Crystal record: AgCuSn (I4mm)

AgCuSn was derived from AgCuIn (Imm2; itself made from In by substitution) by replacing In by Sn.

Method
The geometry is from PBEsol (Quantum ESPRESSO, 60 Ry cutoff) under symmetry constraints. Values from the machine-learned potential PET-OMAD-S and PBE (VASP) follow a separate relaxation.

Computing times, on virtual CPUs of a shared server
Method | k-points | One run
PBEsol (Quantum ESPRESSO) | 12×12×12 | 1.9 min on 4 CPUs
PBE (VASP) | 12×12×12 | not given
MS2 (GPAW) | 12×12×12 | not given
PET-OMAD-S | n/a | under 1 s on 1 CPU
One run is the wall time to compute the 3-atom cell from scratch, at fixed geometry with those k-points, plus any analysis of its bands, orbitals and charges, which differs between methods.

A machine-learned potential finds that this structure, once disturbed, distorts and gains at least 6 meV per atom. The density of states is a broadened average over interpolated bands, and can be 20% or more from the value at the Fermi level itself. The Fermi velocity is from interpolated bands, which at times puts it 10 to 20% too low.

Properties
Property | Method and value
Formation energy (eV/atom) | PBEsol gives 0.069, PET-OMAD-S gives 0.073, PBE gives 0.088
Volume per atom (Å³) | PBEsol gives 17.18, PET-OMAD-S gives 17.31, PBE gives 18.33
Density of states at E_F (states/eV per atom) | PBEsol gives 0.28, PBE gives 0.30
Mean Fermi velocity (10⁵ m/s) | PBEsol gives 10.5, PBE gives 10.2

It has no band gap in PBEsol.

Stability
At 0 K, PET-OMAD-S finds almost no stiffness against one strain. In PBEsol it is unstable against its elements.

Structure
The crystal is tetragonal, I4mm (No. 107), with a = 3.513 Å, c = 8.355 Å. Its sites are Cu 2a (0, 0, 0.664); Ag 2a (0, 0, 0.005); Sn 2a (0, 0, 0.331).